Computed properties of La3Y2GaSe4 (Cm)

This crystal was built from La5GaSe4 (I4/m) by replacing 40% of the La by Y in an ordered pattern.

PBEsol: plane-wave DFT (VASP), gave the structure
PET-OMAD-S: machine-learned potential, relaxed for itself
r2SCAN: meta-GGA DFT (VASP), at the PBEsol geometry
N12: plane-wave DFT (VASP), at the PBEsol geometry

Computing times, on virtual CPUs of a shared Intel Xeon server
Method | k-points | One run
PBEsol (VASP) | 6×6×6 | 3 min on 8 CPUs
N12 (VASP) | 6×6×6 | 10 min on 2 CPUs
r2SCAN (VASP) | 6×6×6 | 17 min on 6 CPUs
PET-OMAD-S | n/a | under 1 s on 1 CPU
One run is the wall time to compute the 10-atom cell from scratch, at fixed geometry with those k-points, plus any analysis of its bands, orbitals and charges, which differs between methods.

N12 is a nonseparable gradient functional of the Minnesota family, fitted to molecules and solids. The density of states is a broadened average over interpolated bands, and can be 20% or more from the value at the Fermi level itself.

{"space_group": "Cm (No. 8)", "abc_angstrom": [13.275, 5.927, 9.383], "angles": [90, 134.93, 90], "sites": [["Ga", "2a", 0.4986, 0, 0.0051], ["Se", "2a", 0.698, 0, 0.5982], ["Se", "2a", 0.295, 0, 0.3831], ["Se", "2a", 0.1061, 0, 0.8167], ["Se", "2a", 0.9019, 0, 0.1954], ["Y", "2a", 0.9976, 0, 0.9982], ["Y", "2a", 0.4037, 0, 0.2007], ["La", "2a", 0.5962, 0, 0.7991], ["La", "2a", 0.2011, 0, 0.6031], ["La", "2a", 0.8019, 0, 0.4004]]}

Property | Method and value
Formation energy (eV/atom) | PBEsol gives −1.690, PET-OMAD-S gives −1.641
Volume per atom (Å³) | PBEsol gives 26.13, PET-OMAD-S gives 26.30
Bulk modulus (GPa) | PET-OMAD-S gives 63
Density of states within 0.4 eV of E_F (states/eV per atom) | PBEsol gives 0.45, r2SCAN gives 0.39, N12 gives 0.54

It has no band gap in PBEsol.

At 0 K, PET-OMAD-S finds no imaginary vibration in a supercell of 80 atoms. Its PBEsol energy of mixing from La5GaSe4 and Y5GaSe4 in the I4/m structure is +17 meV/atom.